Relaxed structures: In4N3P

In In4N3P, one In atom in 16 (site 2 of 4) was replaced by Ga, Cd or Sn. All runs used one cell of 32 atoms, in which the atoms and the lattice relaxed.

Ga substituting for In (site 2 of 4) in In4N3P (P3m1), 1 in 16, relaxed in r2SCAN:
{"group": "P3m1", "cell": {"a": 7.299, "c": 12.135}, "sites": [["Ga", "1a", 0, 0, 0.0326], ["In", "1a", 0, 0, 0.4882], ["In", "1c", "2/3", "1/3", 0.2591], ["In", "1c", "2/3", "1/3", 0.716], ["In", "3d", 0.0017, 0.5008, 0.4874], ["In", "3d", 0.1633, 0.3267, 0.7201], ["In", "3d", 0.165, 0.33, 0.256], ["In", "3d", 0.501, 0.002, 0.0276], ["N", "1a", 0, 0, 0.311], ["N", "1c", "2/3", "1/3", 0.0805], ["N", "1c", "2/3", "1/3", 0.5383], ["N", "3d", 0.002, 0.501, 0.3081], ["N", "3d", 0.1562, 0.3123, 0.076], ["N", "3d", 0.1663, 0.3325, 0.5421], ["P", "1a", 0, 0, 0.8305], ["P", "3d", 0.5001, 0.0002, 0.8173]]}

Ga substituting for In (site 2 of 4) in In4N3P (P3m1), 1 in 16, relaxed in PBEsol:
{"group": "P3m1", "cell": {"a": 7.262, "c": 12.132}, "sites": [["Ga", "1a", 0, 0, 0.0332], ["In", "1a", 0, 0, 0.4879], ["In", "1c", "2/3", "1/3", 0.2589], ["In", "1c", "2/3", "1/3", 0.7155], ["In", "3d", 0.0016, 0.5008, 0.4873], ["In", "3d", 0.1631, 0.3263, 0.7194], ["In", "3d", 0.1651, 0.3303, 0.2558], ["In", "3d", 0.5008, 0.0016, 0.0277], ["N", "1a", 0, 0, 0.3109], ["N", "1c", "2/3", "1/3", 0.0805], ["N", "1c", "2/3", "1/3", 0.5385], ["N", "3d", 0.002, 0.501, 0.3083], ["N", "3d", 0.1564, 0.3129, 0.076], ["N", "3d", 0.1662, 0.3325, 0.5422], ["P", "1a", 0, 0, 0.8312], ["P", "3d", 0.0001, 0.5, 0.8179]]}

Cd substituting for In (site 2 of 4) in In4N3P (P3m1), 1 in 16, relaxed in r2SCAN:
{"group": "P3m1", "cell": {"a": 7.322, "c": 12.273}, "sites": [["Cd", "1a", 0, 0, 0.0301], ["In", "1a", 0, 0, 0.4856], ["In", "1c", "2/3", "1/3", 0.2575], ["In", "1c", "2/3", "1/3", 0.7171], ["In", "3d", 0.0033, 0.5016, 0.0319], ["In", "3d", 0.1655, 0.3311, 0.7148], ["In", "3d", 0.1668, 0.3336, 0.2566], ["In", "3d", 0.5002, 0.0005, 0.486], ["N", "1a", 0, 0, 0.3103], ["N", "1c", "2/3", "1/3", 0.0799], ["N", "1c", "2/3", "1/3", 0.5415], ["N", "3d", 0.1669, 0.3338, 0.5395], ["N", "3d", 0.1716, 0.3432, 0.0821], ["N", "3d", 0.5006, 0.0011, 0.3108], ["P", "1a", 0, 0, 0.8181], ["P", "3d", 0.0016, 0.5008, 0.8182]]}

Cd substituting for In (site 2 of 4) in In4N3P (P3m1), 1 in 16, relaxed in PBEsol:
{"group": "P3m1", "cell": {"a": 7.281, "c": 12.264}, "sites": [["Cd", "1a", 0, 0, 0.0302], ["In", "1a", 0, 0, 0.4853], ["In", "1c", "2/3", "1/3", 0.2573], ["In", "1c", "2/3", "1/3", 0.7167], ["In", "3d", 0.0031, 0.5016, 0.0317], ["In", "3d", 0.1651, 0.3302, 0.7144], ["In", "3d", 0.1668, 0.3335, 0.2563], ["In", "3d", 0.5003, 0.0005, 0.4859], ["N", "1a", 0, 0, 0.3103], ["N", "1c", "2/3", "1/3", 0.0798], ["N", "1c", "2/3", "1/3", 0.5417], ["N", "3d", 0.1668, 0.3336, 0.5397], ["N", "3d", 0.1708, 0.3416, 0.0818], ["N", "3d", 0.5005, 0.001, 0.3108], ["P", "1a", 0, 0, 0.8202], ["P", "3d", 0.0021, 0.501, 0.819]]}

Sn substituting for In (site 2 of 4) in In4N3P (P3m1), 1 in 16, relaxed in r2SCAN:
{"group": "P3m1", "cell": {"a": 7.389, "c": 12.077}, "sites": [["In", "1a", 0, 0, 0.4903], ["In", "1c", "2/3", "1/3", 0.2604], ["In", "1c", "2/3", "1/3", 0.7175], ["In", "3d", 0.0005, 0.5002, 0.489], ["In", "3d", 0.1661, 0.3322, 0.2609], ["In", "3d", 0.1677, 0.3354, 0.7201], ["In", "3d", 0.5019, 0.0039, 0.0267], ["N", "1a", 0, 0, 0.31], ["N", "1c", "2/3", "1/3", 0.0804], ["N", "1c", "2/3", "1/3", 0.5379], ["N", "3d", 0.001, 0.5005, 0.308], ["N", "3d", 0.1616, 0.3231, 0.0783], ["N", "3d", 0.1666, 0.3332, 0.5403], ["P", "1a", 0, 0, 0.818], ["P", "3d", 0.5008, 0.0017, 0.8162], ["Sn", "1a", 0, 0, 0.027]]}

Sn substituting for In (site 2 of 4) in In4N3P (P3m1), 1 in 16, relaxed in PBEsol:
{"group": "P3m1", "cell": {"a": 7.347, "c": 12.092}, "sites": [["In", "1a", 0, 0, 0.4901], ["In", "1c", "2/3", "1/3", 0.2601], ["In", "1c", "2/3", "1/3", 0.7163], ["In", "3d", 0.0005, 0.5002, 0.4885], ["In", "3d", 0.1662, 0.3324, 0.2606], ["In", "3d", 0.1679, 0.3357, 0.7189], ["In", "3d", 0.5017, 0.0034, 0.0273], ["N", "1a", 0, 0, 0.3102], ["N", "1c", "2/3", "1/3", 0.0804], ["N", "1c", "2/3", "1/3", 0.538], ["N", "3d", 0.0009, 0.5004, 0.3083], ["N", "3d", 0.1623, 0.3246, 0.0786], ["N", "3d", 0.1667, 0.3334, 0.5404], ["P", "1a", 0, 0, 0.818], ["P", "3d", 0.501, 0.002, 0.8171], ["Sn", "1a", 0, 0, 0.0274]]}
